Tetragonal Pd8Ga from first principles

This crystal was derived from Pd8Al (I4/mmm) by replacing Al by Ga.

Method
The DFT code relaxed the cell in r2SCAN, with the DFT code's soft PAW datasets, plane waves to 500 eV, Gaussian smearing of 0.1 eV. A copy was also relaxed with the hybrid HSE06 and PBEsol.

Computing times, on virtual CPUs of a shared Intel Xeon server
Method | k-points | One run
r2SCAN | 9×9×9 | 2.7 min on 2 CPUs
PBEsol | 9×9×9 | 3 min on 1 CPU
r2SCAN (second run) | 9×9×9 | 2.8 min on 1 CPU
HSE12 | 9×9×9 | 2 min on 16 CPUs
HSE06 | 9×9×9 | 2.1 min on 16 CPUs
PBEsol+DMFT (w2dynamics) | 10×10×10 | not given
One run is the wall time to compute the 9-atom cell from scratch, at fixed geometry with those k-points, plus any analysis of its bands, orbitals and charges, which differs between methods. DMFT's k-points and times are for primitive cells, which can have fewer atoms, and one run covers its bands and all the iterations of its loop.

HSE06 tends to make a metal's bands too wide and its moments too large, so a GGA is often nearer to measurement. The density of states is a broadened average over interpolated bands, and can be 20% or more from the value at the Fermi level itself.

Structure
The crystal is tetragonal (I4/mmm). Its primitive cell in JSON:
{"lattice_angstrom": [[-4.1401, 4.1401, 1.9375], [4.1401, -4.1401, 1.9375], [4.1401, 4.1401, -1.9375]], "species": ["Ga", "Pd", "Pd", "Pd", "Pd", "Pd", "Pd", "Pd", "Pd"], "fractional": [[0.0, 0.0, 0.0], [0.3361, 0.3361, 0.6723], [0.6639, 0.6639, 0.3277], [0.3361, 0.6639, 0.0], [0.6639, 0.3361, 0.0], [0.0, 0.3307, 0.3307], [0.0, 0.6693, 0.6693], [0.3307, 0.0, 0.3307], [0.6693, 0.0, 0.6693]]}

Properties
Formation energy (eV/atom): r2SCAN gives −0.235, HSE06 gives −0.314, PBEsol gives −0.235
Volume per atom (Å³): r2SCAN gives 14.76, HSE06 gives 14.78, PBEsol gives 14.43
Bulk modulus (GPa): PBEsol gives 199
Density of states at E_F (states/eV per atom): r2SCAN gives 1.06, HSE06 gives 0.73, PBEsol gives 1.10

It has no band gap in r2SCAN, and the states at the Fermi level are mainly Pd d. It has none in HSE12 or HSE06 either. The tight-binding model GFN1-xTB disagrees on the bulk modulus, giving 139 GPa. Dynamical mean-field theory (PBEsol+DMFT in w2dynamics; U = 5.1 eV and J = 0.7 eV on Pd d) describes the paramagnet at 600 K. Such results depend on U and J. The paramagnet is a Fermi liquid. It has a mass enhancement of 1.2 and no large unscreened d moment.

Stability
At 0 K, r2SCAN finds no imaginary vibration at the zone centre, though the machine-learned potential PET-MAD-S 1.6 finds a vibration that is very soft or unstable.